Pd3Bi2Se2 (R-3m)

Pd3Bi2Se2 was modelled from Pd3Bi2S2 (R-3m) by replacing S by Se.

How was it computed?
PBEsol: plane-wave DFT (VASP), gave the structure
SevenNet-l3i5: machine-learned potential, relaxed for itself

Computing times, on virtual CPUs of a shared server
Method | k-points | One run
PBEsol (VASP) | 8×8×8 | 5 min on 1 CPU
SevenNet-l3i5 | n/a | under 1 s on 1 CPU
One run is the wall time to compute the 7-atom cell from scratch, at fixed geometry with those k-points, plus any analysis of its bands, orbitals and charges, which differs between methods.

The density of states is a broadened average over interpolated bands, and can be 20% or more from the value at the Fermi level itself.

Where are the atoms?
data_Pd3Bi2Se2
_symmetry_space_group_name_H-M 'R-3m'
_symmetry_Int_Tables_number 166
_cell_length_a 5.956
_cell_length_b 5.956
_cell_length_c 14.26
_cell_angle_alpha 90
_cell_angle_beta 90
_cell_angle_gamma 120
loop_
_atom_site_label
_atom_site_fract_x
_atom_site_fract_y
_atom_site_fract_z
Se1 0 0 0.29
Pd1 0 0.5 0.5
Bi1 0 0 0
Bi2 0 0 0.5

What is known of its stability?
At 0 K, SevenNet-l3i5 finds a vibration that is very soft or unstable.

What does the calculation predict?
Property | PBEsol | SevenNet-l3i5
Formation energy (eV/atom) | −0.314 | −0.326
Volume per atom (Å³) | 20.86 | 21.75
Bulk modulus (GPa) | n/a | 69
Density of states at E_F (states/eV per atom) | 0.47 | n/a

It has no band gap in PBEsol, and the states at the Fermi level are mainly Pd d and Bi p.

What has been measured?
A sample of this composition has been made, with a cell that fits C2/m (Chapai et al., 2024).